Computed properties of Zr4N4TeSe (C2/m)

Zr4N4TeSe was built from Zr2N2Se (P63/mmc) by replacing 50% of the Se by Te in an ordered pattern.

Method
We optimised the atoms and lattice with plane-wave r2SCAN in VASP, keeping the symmetry. We then ran TASK (VASP) on the result. For comparison we relaxed it with PBEsol (Quantum ESPRESSO) and the machine-learned potential PET-OMAD-S.

Computing times, on virtual CPUs of a shared Intel Xeon server
Method | k-points | One run
r2SCAN (VASP) | 9×9×9 | not given
PBEsol (Quantum ESPRESSO) | 9×9×9 | 16 min on 16 CPUs
TASK (VASP) | 9×9×9 | not given
PET-OMAD-S | n/a | under 1 s on 1 CPU
One run is the wall time to compute the 20-atom cell from scratch, at fixed geometry with those k-points, plus any analysis of its bands, orbitals and charges, which differs between methods.

Spin-orbit coupling is left out of the properties listed below, though the crystal holds Te. TASK is a meta-GGA for band gaps, whose exchange depends strongly on the kinetic energy density, with LDA correlation. The density of states is a broadened average over interpolated bands, and can be 20% or more from the value at the Fermi level itself.

Structure
Monoclinic, C2/m (No. 12), with a = 28.053 Å, b = 3.684 Å, c = 6.385 Å, β = 103.1°
N 4i (0.0325, 0, 0.364), 4i (0.4683, 0, 0.134), 4i (0.7179, 0, 0.053), 4i (0.2179, 0, 0.550)
Te 4i (0.3750, 0, 0.373)
Se 4i (0.1249, 0, 0.124)
Zr 4i (0.7971, 0, 0.128), 4i (0.2974, 0, 0.632), 4i (0.5483, 0, 0.211), 4i (0.0463, 0, 0.716)

Properties
Property | Method and value
Band gap (eV) | r2SCAN gives 0.05, PBEsol gives 0.00, TASK gives 0.39
Formation energy (eV/atom) | r2SCAN gives −1.798, PBEsol gives −1.653, PET-OMAD-S gives −1.664
Volume per atom (Å³) | r2SCAN gives 16.07, PBEsol gives 15.64, PET-OMAD-S gives 15.67
Bulk modulus (GPa) | PET-OMAD-S gives 146
Density of states within 0.4 eV of E_F (states/eV per atom) | PBEsol gives 0.07

Stability
At 0 K, PET-OMAD-S finds no imaginary vibration in a supercell of 80 atoms. Its r2SCAN energy of mixing from Zr2N2Se and Zr2N2Te in the P63/mmc structure is +17 meV/atom.